Computed properties of Sb6Se4Te5 (C2/m)

The starting structure is that of Sb2Te3 (R-3m), with 4/9 of the Te replaced by Se in one ordered arrangement.

We optimised the atoms and lattice with plane-wave r2SCAN+D3(BJ) in our DFT code, keeping the symmetry. We then ran the hybrid HSE06+D3(BJ) (VASP) on the result. For comparison we relaxed it with rVV10 (our DFT code) and the machine-learned potential MACE-MPA-0+D3(BJ).

Computing times, on virtual CPUs of a shared AMD EPYC server
Method | k-points | One run
r2SCAN+D3(BJ) (our DFT code) | 6×6×6 | 1.8 min on 4 CPUs
r2SCAN+D3(BJ) (VASP) | 6×6×6 | not given
rVV10 (our DFT code) | 6×6×6 | 2 min on 2 CPUs
r2SCAN+rVV10+SOC (our DFT code) | 6×6×6 | 1.9 min on 12 CPUs
HISS (our DFT code) | 4×4×4 | 65 s on 8 CPUs
HSE06+D3(BJ) (VASP) | 4×4×4 | not given
MACE-MPA-0+D3(BJ) | n/a | under 1 s on 1 CPU
One run is the wall time to compute the 15-atom cell from scratch, at fixed geometry with those k-points, plus any analysis of its bands, orbitals and charges, which differs between methods.

Spin-orbit coupling is left out of the properties listed below, though the crystal holds Sb and Te.

The crystal is monoclinic, C2/m (No. 12), with a = 20.554 Å, b = 4.170 Å, c = 14.012 Å, β = 130.1°. Its sites are Se 4i (0.2969, 0, 0.4238), 4i (0.3294, 0, 0.1673); Sb 4i (0.5359, 0, 0.3731), 4i (0.1922, 0, 0.7056), 4i (0.8594, 0, 0.0386); Te 4i (0.0526, 0, 0.2398), 2c (0, 0, 1/2), 4i (0.6184, 0, 0.0877).

Method | Band gap (eV) | Formation energy (eV/atom) | Volume per atom (Å³) | Bulk modulus (GPa)
r2SCAN+D3(BJ) | 0.03 | −0.183 | 30.61 | n/a
HSE06+D3(BJ) | 0.15 | n/a | n/a | n/a
rVV10 | 0.00 | −0.169 | 31.82 | n/a
MACE-MPA-0+D3(BJ) | n/a | −0.203 | 29.48 | 32

The r2SCAN+D3(BJ) gap is so narrow that the bands may be crossed or inverted.

A sample of this composition has been made, with a cell that fits R-3m (Küpers et al., 2020).

At 0 K, MACE-MPA-0+D3(BJ) finds no imaginary vibration in a supercell of 60 atoms.